ScYInGaN4 (R-3m)

This crystal was modelled from ScIn2GaN4 (R-3m; itself made from ScN by substitution) by making a 2 + 2 superlattice of In and Y (0001) planes.

We optimised the atoms and lattice with plane-wave PBEsol, keeping the symmetry. We then ran r2SCAN+D3(BJ)-ATM on the result. For comparison we relaxed it with the machine-learned potential SevenNet-l3i5.

Computing times, on virtual CPUs of a shared Intel Xeon (Granite Rapids) server
Method | k-points | One run
PBEsol | 9×9×9 | 3.9 min on 1 CPU
r2SCAN+D3(BJ)-ATM | 9×9×9 | 5.1 min on 1 CPU
SevenNet-l3i5 | n/a | under 1 s on 1 CPU
One run is the wall time to compute the 16-atom cell from scratch, at fixed geometry with those k-points, plus any analysis of its bands, orbitals and charges, which differs between methods.

A machine-learned potential finds that this structure, once disturbed, distorts and gains at least 14 meV per atom.

Band gap (eV): PBEsol gives 0.72, r2SCAN+D3(BJ)-ATM gives 1.18
Formation energy (eV/atom): PBEsol gives −0.908, SevenNet-l3i5 gives −0.799
Volume per atom (Å³): PBEsol gives 11.84, SevenNet-l3i5 gives 12.35
Harmonic-mean electron mass (m_e): PBEsol gives 0.404
Harmonic-mean hole mass (m_e): PBEsol gives 0.51

In PBEsol the gap is indirect; the valence edge is mainly N p; the conduction edge is mainly Y d and Sc d.

{"space_group": "R-3m (No. 166, hexagonal axes)", "abc_angstrom": [3.243, 3.243, 62.415], "angles": [90, 90, 120], "sites": [["N", "6c", 0, 0, 0.4341], ["N", "6c", 0, 0, 0.0637], ["N", "6c", 0, 0, 0.1871], ["N", "6c", 0, 0, 0.3136], ["Sc", "3b", 0, 0, 0.5], ["Sc", "3a", 0, 0, 0], ["Ga", "6c", 0, 0, 0.251], ["Y", "6c", 0, 0, 0.1231], ["In", "6c", 0, 0, 0.3749]]}

Y has 6 N at 2.33 to 2.37 Å; Sc has 6 N at 2.24 to 2.27 Å; In has 6 N at 2.32 to 2.33 Å.